Relaxed structures: K2LiInAs2

Films of K2LiInAs2 with (110) faces were cut to different thicknesses. Each has the bulk's composition, and bare surfaces. The in-plane lattice was held at the bulk's, and all atoms relaxed.

K2LiInAs2 (Cmce), relaxed in HSE06 (VASP):
{"group": "Cmce", "cell": {"a": 12.89, "b": 15.669, "c": 6.392}, "sites": [["As", "8e", 0.25, 0.0997, 0.25], ["As", "8f", 0, 0.0969, 0.7709], ["In", "8d", 0.132, 0, 0], ["K", "8e", 0.25, 0.1762, 0.75], ["K", "8f", 0, 0.1729, 0.2756], ["Li", "8d", 0.1193, 0, 0.5]]}

K2LiInAs2 (Cmce), relaxed in PBEsol (GPAW):
{"group": "Cmce", "cell": {"a": 12.78, "b": 15.507, "c": 6.342}, "sites": [["As", "8e", 0.25, 0.1016, 0.25], ["As", "8f", 0, 0.0987, 0.7691], ["In", "8d", 0.1319, 0, 0], ["K", "8e", 0.25, 0.1759, 0.75], ["K", "8f", 0, 0.173, 0.2734], ["Li", "8d", 0.1198, 0, 0.5]]}

K2LiInAs2 (Cmce), relaxed in r2SCAN (VASP):
{"group": "Cmce", "cell": {"a": 12.893, "b": 15.596, "c": 6.398}, "sites": [["As", "8e", 0.25, 0.1005, 0.25], ["As", "8f", 0, 0.0975, 0.7696], ["In", "8d", 0.132, 0, 0], ["K", "8e", 0.25, 0.1762, 0.75], ["K", "8f", 0, 0.1734, 0.274], ["Li", "8d", 0.1189, 0, 0.5]]}

The (110) surface of K2LiInAs2 (Cmce), 4.9 Å film, relaxed in HSE06 (VASP):
12
Lattice="6.3925 0 0 0 10.1458 0 0 0 16.4166" pbc="T T F"
K 1.772 9.95 6.073
As 4.642 5.268 7
As 4.892 0.873 7.179
Li 3.285 3.099 7.317
In 6.056 3.238 7.3
K 1.522 6.066 7.604
K 4.871 7.978 8.813
In 0.337 0.66 9.116
Li 3.107 0.8 9.099
As 1.5 3.025 9.237
As 1.75 8.776 9.416
K 4.62 4.094 10.343

The (110) surface of K2LiInAs2 (Cmce), 4.9 Å film, relaxed in PBEsol (GPAW):
12
Lattice="6.3418 0 0 0 10.0472 0 0 0 16.4166" pbc="T T F"
K 1.727 9.873 6.115
As 4.595 5.23 7.016
As 4.846 0.835 7.167
Li 3.238 3.046 7.28
In 6.02 3.195 7.278
K 1.502 5.992 7.625
K 4.839 7.915 8.792
In 0.322 0.665 9.138
Li 3.104 0.814 9.137
As 1.496 3.025 9.25
As 1.747 8.678 9.4
K 4.615 4.035 10.302

The (110) surface of K2LiInAs2 (Cmce), 4.9 Å film, relaxed in r2SCAN (VASP):
12
Lattice="6.3986 0 0 0 10.1188 0 0 0 16.4166" pbc="T T F"
K 1.747 9.962 6.07
As 4.646 5.259 7.002
As 4.884 0.866 7.188
Li 3.293 3.088 7.31
In 6.073 3.229 7.282
K 1.528 6.043 7.612
K 4.87 7.964 8.804
In 0.326 0.658 9.135
Li 3.106 0.8 9.106
As 1.514 3.022 9.229
As 1.753 8.748 9.415
K 4.652 4.044 10.347

The (110) surface of K2LiInAs2 (Cmce), 9.9 Å film, relaxed in HSE06 (VASP):
24
Lattice="6.3925 0 0 0 10.1458 0 0 0 21.3543" pbc="T T F"
K 1.745 0.174 6.488
As 4.725 5.252 6.821
K 1.583 6.122 6.965
As 4.952 0.854 7.293
Li 3.358 3.115 7.34
In 6.097 3.215 7.291
K 4.834 7.928 8.711
As 1.551 3.058 9.179
Li 3.233 0.968 9.438
In 0.015 0.852 9.588
As 1.65 8.849 9.579
K 4.611 4.084 10.305
K 1.414 5.861 11.05
As 4.846 1.097 11.775
In 3.211 9.094 11.766
Li 0.037 8.977 11.916
As 4.748 6.888 12.175
K 1.638 2.017 12.643
Li 0.162 6.831 14.014
In 2.901 6.731 14.063
As 1.756 9.092 14.061
K 4.779 3.823 14.39
As 1.529 4.694 14.534
K 4.941 9.772 14.866

The (110) surface of K2LiInAs2 (Cmce), 9.9 Å film, relaxed in PBEsol (GPAW):
24
Lattice="6.3418 0 0 0 10.0472 0 0 0 21.3543" pbc="T T F"
K 1.713 0.142 6.519
As 4.681 5.215 6.849
K 1.562 6.047 7.07
As 4.905 0.811 7.299
Li 3.316 3.057 7.312
In 6.062 3.169 7.284
K 4.799 7.85 8.751
As 1.546 3.052 9.204
Li 3.216 0.957 9.453
In 0.016 0.85 9.594
As 1.636 8.739 9.572
K 4.598 4.043 10.259
K 1.427 5.806 11.095
As 4.807 1.11 11.782
In 3.187 8.999 11.761
Li 0.045 8.892 11.902
As 4.717 6.797 12.151
K 1.628 1.999 12.604
Li 0.145 6.792 14.042
In 2.891 6.68 14.071
As 1.734 9.038 14.056
K 4.733 3.801 14.284
As 1.51 4.634 14.505
K 4.884 9.707 14.835

The (110) surface of K2LiInAs2 (Cmce), 9.9 Å film, relaxed in r2SCAN (VASP):
24
Lattice="6.3986 0 0 0 10.1188 0 0 0 21.3543" pbc="T T F"
K 1.733 0.173 6.478
As 4.729 5.259 6.845
K 1.587 6.122 7.016
As 4.942 0.862 7.303
In 6.113 3.219 7.288
Li 3.362 3.126 7.365
K 4.841 7.919 8.739
As 1.555 3.064 9.197
Li 3.231 0.966 9.434
In 0.013 0.854 9.591
As 1.65 8.82 9.571
K 4.635 4.073 10.294
K 1.436 5.846 11.061
As 4.849 1.099 11.783
In 3.212 9.065 11.763
Li 0.032 8.953 11.92
As 4.754 6.855 12.157
K 1.642 2.001 12.615
Li 0.163 6.793 13.989
In 2.914 6.7 14.066
As 1.743 9.057 14.052
K 4.786 3.797 14.338
As 1.53 4.66 14.509
K 4.932 9.747 14.877

The (110) surface of K2LiInAs2 (Cmce), 14.8 Å film, relaxed in HSE06 (VASP):
36
Lattice="6.3925 0 0 0 10.1458 0 0 0 26.292" pbc="T T F"
K 1.717 0.085 6.437
As 4.685 5.232 6.771
K 1.541 6.097 7.125
As 4.923 0.822 7.227
In 6.058 3.187 7.209
Li 3.306 3.092 7.279
K 4.802 7.899 8.739
As 1.499 3.073 9.143
Li 3.209 0.952 9.4
In 6.369 0.835 9.519
As 1.613 8.84 9.611
K 4.592 4.139 10.137
K 1.43 5.947 11.356
As 4.801 1.101 11.697
In 3.201 9.063 11.804
Li 6.38 8.963 11.954
As 4.668 6.84 12.219
K 1.599 2.02 12.399
K 4.794 3.827 13.893
As 1.724 9.153 14.073
Li 0.012 7.03 14.338
In 3.192 6.93 14.488
As 1.591 4.746 14.595
K 4.962 10.045 14.936
K 1.8 1.708 16.155
As 4.779 7.153 16.681
In 0.023 5.013 16.773
Li 3.184 4.895 16.892
As 4.894 2.774 17.149
K 1.591 8.094 17.553
Li 3.086 2.755 19.013
In 0.334 2.66 19.083
As 1.469 5.025 19.065
K 4.852 9.896 19.167
As 1.707 0.615 19.521
K 4.676 5.762 19.855

The (110) surface of K2LiInAs2 (Cmce), 14.8 Å film, relaxed in PBEsol (GPAW):
36
Lattice="6.3418 0 0 0 10.0472 0 0 0 26.292" pbc="T T F"
K 1.672 0.051 6.492
As 4.635 5.189 6.819
In 6.018 3.137 7.227
K 1.516 6.011 7.211
As 4.867 0.774 7.253
Li 3.261 3.024 7.265
K 4.757 7.816 8.789
As 1.492 3.057 9.186
Li 3.178 0.934 9.428
In 6.312 0.825 9.545
As 1.592 8.721 9.621
K 4.57 4.076 10.134
K 1.432 5.877 11.377
As 4.76 1.109 11.724
In 3.172 8.969 11.813
Li 6.329 8.876 11.959
As 4.64 6.747 12.209
K 1.586 1.992 12.403
K 4.756 3.798 13.889
As 1.702 9.091 14.083
Li 0.013 6.962 14.333
In 3.17 6.868 14.479
As 1.582 4.682 14.568
K 4.909 9.961 14.915
K 1.772 1.714 16.158
In 0.029 4.965 16.747
As 4.75 7.117 16.671
Li 3.164 4.857 16.864
As 4.849 2.734 17.106
K 1.585 8.022 17.503
Li 3.081 2.766 19.027
As 1.474 5.017 19.039
In 0.324 2.654 19.065
K 4.825 9.826 19.081
As 1.706 0.602 19.473
K 4.67 5.739 19.8

The (110) surface of K2LiInAs2 (Cmce), 14.8 Å film, relaxed in r2SCAN (VASP):
36
Lattice="6.3986 0 0 0 10.1188 0 0 0 26.292" pbc="T T F"
K 1.701 0.091 6.431
As 4.686 5.243 6.789
As 4.913 0.831 7.236
In 6.074 3.195 7.196
K 1.543 6.099 7.164
Li 3.312 3.092 7.266
K 4.805 7.897 8.763
As 1.509 3.088 9.149
Li 3.205 0.958 9.398
In 6.378 0.847 9.521
As 1.613 8.815 9.608
K 4.615 4.124 10.135
K 1.443 5.927 11.354
As 4.808 1.111 11.706
In 3.205 9.042 11.807
Li 6.394 8.943 11.958
As 4.68 6.816 12.213
K 1.603 2.016 12.4
K 4.796 3.816 13.892
As 1.718 9.135 14.079
Li 0.005 7.008 14.334
In 3.194 6.909 14.485
As 1.591 4.721 14.586
K 4.956 10.024 14.938
K 1.784 1.707 16.157
As 4.785 7.136 16.684
In 0.021 4.985 16.771
Li 3.194 4.873 16.894
As 4.89 2.743 17.143
K 1.594 8.053 17.529
Li 3.086 2.74 19.026
In 0.324 2.636 19.096
As 1.485 5 19.056
K 4.856 9.852 19.128
As 1.713 0.589 19.503
K 4.697 5.74 19.861
